SrCa7 (P-6m2)

This crystal was built from Sr (P63/mmc) by replacing 87.5% of the Sr by Ca in an ordered pattern.

How was it computed?
We optimised the atoms and lattice with plane-wave PBEsol in our DFT code, keeping the symmetry. For comparison we relaxed it with the machine-learned potential PET-OMAD-S and r2SCAN (our DFT code).

Computing times, on virtual CPUs of a shared Intel Xeon (Granite Rapids) server
Method | k-points | One run
PBEsol (our DFT code) | 6×5×5 | 24 s on 1 CPU
r2SCAN (our DFT code) | 6×5×5 | 50 s on 1 CPU
PET-OMAD-S | n/a | 1.1 s on 1 CPU
One run is the wall time to compute the 8-atom cell from scratch, at fixed geometry with those k-points, plus any analysis of its bands, orbitals and charges, which differs between methods.

Where are the atoms?
The crystal is hexagonal (P-6m2). Its primitive cell in extended XYZ format, in Å:
8
Lattice="0 0 6.4357 7.7714 0 0 -3.8857 6.7302 0" pbc="T T T"
Ca 0 2.241 1.609
Ca -1.945 5.61 1.609
Ca 1.945 5.61 1.609
Ca 1.92 1.109 4.827
Ca 0 4.487 4.827
Ca 5.851 1.109 4.827
Ca 3.886 4.513 4.827
Sr 3.886 2.243 1.609

What is known of its stability?
At 0 K, PBEsol finds no imaginary vibration at the zone centre. Its PBEsol energy of mixing from Sr and Ca in the P63/mmc structure is +7 meV/atom.

What does the calculation predict?
Property | PBEsol | PET-OMAD-S | r2SCAN
Formation energy (eV/atom) | 0.011 | 0.013 | 0.014
Volume per atom (Å³) | 42.08 | 41.89 | 44.96
Bulk modulus (GPa) | 17 | 17 | n/a
Shear modulus (GPa) | 10 | 8 | n/a
Debye temperature from elasticity (K) | 219 | 198 | n/a

It has no band gap in PBEsol, and the states at the Fermi level are mainly Ca d. Local-orbital LDA in the program SIESTA disagrees on the volume per atom, giving 38.73 Å³.